Relaxed structures: Ba2Sr8Mg

Films of Ba2Sr8Mg were cut with (001) or (100) faces. Each has the bulk's composition, and bare surfaces. Indices refer to the conventional cell of the ordered crystal (C2/m). The in-plane lattice was held at the bulk's, and all atoms relaxed.

The (001) surface of Ba2Sr8Mg (C2/m), 8.7 Å film, relaxed in r2SCAN:
11
Lattice="6.6269 0 0 -3.3135 9.9066 0 0 0 20.5295" pbc="T T F"
Sr 3.313 5.163 6.571
Sr 3.313 0.951 6.762
Sr 0 7.062 7.922
Ba 0 3.115 8.647
Sr 3.313 8.609 9.55
Mg 3.313 4.731 10.265
Sr 3.313 0.854 10.98
Ba 0 6.347 11.882
Sr 0 2.401 12.607
Sr 3.313 8.512 13.768
Sr 3.313 4.3 13.959

The (001) surface of Ba2Sr8Mg (C2/m), 8.7 Å film, relaxed in PBEsol:
11
Lattice="6.5179 0 0 -3.2589 9.5613 0 0 0 20.5295" pbc="T T F"
Sr 3.259 5.137 6.633
Sr 3.259 1.002 6.861
Sr 0 6.88 8.073
Ba 0 3.051 8.642
Sr 3.259 8.384 9.557
Mg 3.259 4.566 10.265
Sr 3.259 0.748 10.973
Ba 0 6.082 11.887
Sr 0 2.253 12.457
Sr 3.259 8.131 13.668
Sr 3.259 3.996 13.897

The (100) surface of Ba2Sr8Mg (C2/m), 8.3 Å film, relaxed in r2SCAN:
11
Lattice="6.6269 0 0 0 10.23 0 0 0 20.4302" pbc="T T F"
Sr 0 9.8 6.381
Sr 3.313 2.312 7.476
Ba 0 5.22 7.852
Sr 3.313 8.34 8.619
Sr 0 1.586 9.711
Mg 3.313 4.826 10.215
Sr 0 8.065 10.719
Sr 3.313 1.312 11.811
Ba 0 4.432 12.578
Sr 3.313 7.34 12.954
Sr 0 10.082 14.049

The (100) surface of Ba2Sr8Mg (C2/m), 8.3 Å film, relaxed in PBEsol:
11
Lattice="6.5179 0 0 0 10.0622 0 0 0 20.4302" pbc="T T F"
Sr 0 9.54 6.497
Sr 3.259 2.241 7.535
Ba 0 5.115 7.969
Sr 3.259 8.202 8.685
Sr 0 1.534 9.716
Mg 3.259 4.747 10.215
Sr 0 7.959 10.715
Sr 3.259 1.291 11.746
Ba 0 4.379 12.461
Sr 3.259 7.253 12.895
Sr 0 10.016 13.933
